Relaxed structures: Li5BiO5

In Li5BiO5, every Bi atom was replaced by P, As or Sb. Each began in the structure of Li5BiO5, and the atoms and the lattice relaxed within its symmetry.

Li5BiO5 (C2/m), unstable to distortion according to a learned potential, relaxed in LDA (SIESTA):
{"group": "C2/m", "cell": {"a": 9.736, "b": 4.225, "c": 5.938, "beta": 109.5}, "sites": [["Bi", "2a", 0, 0, 0], ["Li", "2c", 0, 0, 0.5], ["Li", "4i", 0.1868, 0.5, 0.8565], ["Li", "4i", 0.2056, 0.5, 0.3408], ["O", "2b", 0, 0.5, 0], ["O", "4i", 0.1525, 0, 0.8198], ["O", "4i", 0.1671, 0, 0.3315]]}

Li5PO5 (C2/m), unstable to distortion according to a learned potential, relaxed in PBEsol (VASP):
{"group": "C2/m", "cell": {"a": 9.041, "b": 3.802, "c": 5.418, "beta": 108.77}, "sites": [["Li", "2c", 0, 0, 0.5], ["Li", "4i", 0.1794, 0.5, 0.8616], ["Li", "4i", 0.1992, 0.5, 0.3228], ["O", "2b", 0, 0.5, 0], ["O", "4i", 0.1325, 0, 0.8423], ["O", "4i", 0.146, 0, 0.2943], ["P", "2a", 0, 0, 0]]}

Li5PO5 (C2/m), unstable to distortion according to a learned potential, relaxed in r2SCAN (VASP):
{"group": "C2/m", "cell": {"a": 8.995, "b": 3.799, "c": 5.394, "beta": 108.69}, "sites": [["Li", "2c", 0, 0, 0.5], ["Li", "4i", 0.1794, 0.5, 0.8622], ["Li", "4i", 0.1995, 0.5, 0.3234], ["O", "2b", 0, 0.5, 0], ["O", "4i", 0.1326, 0, 0.8426], ["O", "4i", 0.1458, 0, 0.2941], ["P", "2a", 0, 0, 0]]}

Li5PO5 (C2/m), unstable to distortion according to a learned potential, relaxed in LDA (SIESTA):
{"group": "C2/m", "cell": {"a": 8.933, "b": 3.78, "c": 5.368, "beta": 108.84}, "sites": [["Li", "2c", 0, 0, 0.5], ["Li", "4i", 0.1784, 0.5, 0.8589], ["Li", "4i", 0.1976, 0.5, 0.3252], ["O", "2b", 0, 0.5, 0], ["O", "4i", 0.1343, 0, 0.8421], ["O", "4i", 0.1476, 0, 0.298], ["P", "2a", 0, 0, 0]]}

Li5AsO5 (C2/m), relaxed in PBEsol (VASP):
{"group": "C2/m", "cell": {"a": 9.311, "b": 3.901, "c": 5.591, "beta": 108.84}, "sites": [["As", "2a", 0, 0, 0], ["Li", "2c", 0, 0, 0.5], ["Li", "4i", 0.1826, 0.5, 0.8618], ["Li", "4i", 0.2018, 0.5, 0.3297], ["O", "2b", 0, 0.5, 0], ["O", "4i", 0.1392, 0, 0.8332], ["O", "4i", 0.1524, 0, 0.3074]]}

Li5AsO5 (C2/m), relaxed in r2SCAN (VASP):
{"group": "C2/m", "cell": {"a": 9.266, "b": 3.883, "c": 5.563, "beta": 108.81}, "sites": [["As", "2a", 0, 0, 0], ["Li", "2c", 0, 0, 0.5], ["Li", "4i", 0.1819, 0.5, 0.8619], ["Li", "4i", 0.2037, 0.5, 0.3318], ["O", "2b", 0, 0.5, 0], ["O", "4i", 0.1389, 0, 0.8338], ["O", "4i", 0.1518, 0, 0.3067]]}

Li5AsO5 (C2/m), relaxed in LDA (SIESTA):
{"group": "C2/m", "cell": {"a": 9.196, "b": 3.903, "c": 5.553, "beta": 108.87}, "sites": [["As", "2a", 0, 0, 0], ["Li", "2c", 0, 0, 0.5], ["Li", "4i", 0.1815, 0.5, 0.8588], ["Li", "4i", 0.1977, 0.5, 0.3298], ["O", "2b", 0, 0.5, 0], ["O", "4i", 0.1417, 0, 0.8323], ["O", "4i", 0.1545, 0, 0.3119]]}

Li5SbO5 (C2/m), relaxed in HSE06 (VASP):
{"group": "C2/m", "cell": {"a": 9.69, "b": 3.999, "c": 5.793, "beta": 108.9}, "sites": [["Li", "2c", 0, 0, 0.5], ["Li", "4i", 0.1897, 0.5, 0.8604], ["Li", "4i", 0.2135, 0.5, 0.3442], ["O", "2b", 0, 0.5, 0], ["O", "4i", 0.1439, 0, 0.826], ["O", "4i", 0.1569, 0, 0.3167], ["Sb", "2a", 0, 0, 0]]}

Li5SbO5 (C2/m), relaxed in r2SCAN (VASP):
{"group": "C2/m", "cell": {"a": 9.654, "b": 4.008, "c": 5.79, "beta": 108.86}, "sites": [["Li", "2c", 0, 0, 0.5], ["Li", "4i", 0.1889, 0.5, 0.8601], ["Li", "4i", 0.2124, 0.5, 0.3432], ["O", "2b", 0, 0.5, 0], ["O", "4i", 0.1452, 0, 0.8268], ["O", "4i", 0.1572, 0, 0.3181], ["Sb", "2a", 0, 0, 0]]}

Li5SbO5 (C2/m), relaxed in LDA (SIESTA):
{"group": "C2/m", "cell": {"a": 9.572, "b": 4.042, "c": 5.781, "beta": 108.98}, "sites": [["Li", "2c", 0, 0, 0.5], ["Li", "4i", 0.187, 0.5, 0.8566], ["Li", "4i", 0.2068, 0.5, 0.3418], ["O", "2b", 0, 0.5, 0], ["O", "4i", 0.148, 0, 0.8251], ["O", "4i", 0.1599, 0, 0.323], ["Sb", "2a", 0, 0, 0]]}

Li5SbO5 (C2/m), held on the lattice of Li5BiO5, relaxed in HSE06 (VASP):
{"group": "C2/m", "cell": {"a": 9.845, "b": 4.175, "c": 5.932, "beta": 109.53}, "sites": [["Li", "2c", 0, 0, 0.5], ["Li", "4i", 0.1881, 0.5, 0.8674], ["Li", "4i", 0.2146, 0.5, 0.3397], ["O", "2b", 0, 0.5, 0], ["O", "4i", 0.1411, 0, 0.828], ["O", "4i", 0.1584, 0, 0.3107], ["Sb", "2a", 0, 0, 0]]}

Li5SbO5 (C2/m), held on the lattice of Li5BiO5, relaxed in PBEsol (VASP):
{"group": "C2/m", "cell": {"a": 9.822, "b": 4.212, "c": 5.95, "beta": 109.44}, "sites": [["Li", "2c", 0, 0, 0.5], ["Li", "4i", 0.1866, 0.5, 0.8664], ["Li", "4i", 0.2118, 0.5, 0.3379], ["O", "2b", 0, 0.5, 0], ["O", "4i", 0.1427, 0, 0.8279], ["O", "4i", 0.1591, 0, 0.3129], ["Sb", "2a", 0, 0, 0]]}

Li5SbO5 (C2/m), held on the lattice of Li5BiO5, relaxed in r2SCAN (VASP):
{"group": "C2/m", "cell": {"a": 9.803, "b": 4.199, "c": 5.939, "beta": 109.21}, "sites": [["Li", "2c", 0, 0, 0.5], ["Li", "4i", 0.1866, 0.5, 0.8663], ["Li", "4i", 0.2125, 0.5, 0.3383], ["O", "2b", 0, 0.5, 0], ["O", "4i", 0.1429, 0, 0.8291], ["O", "4i", 0.1577, 0, 0.312], ["Sb", "2a", 0, 0, 0]]}

Li5SbO5 (C2/m), held on the lattice of Li5BiO5, relaxed in LDA (SIESTA):
{"group": "C2/m", "cell": {"a": 9.736, "b": 4.224, "c": 5.938, "beta": 109.51}, "sites": [["Li", "2c", 0, 0, 0.5], ["Li", "4i", 0.1854, 0.5, 0.8635], ["Li", "4i", 0.2078, 0.5, 0.3371], ["O", "2b", 0, 0.5, 0], ["O", "4i", 0.1451, 0, 0.827], ["O", "4i", 0.1615, 0, 0.3166], ["Sb", "2a", 0, 0, 0]]}
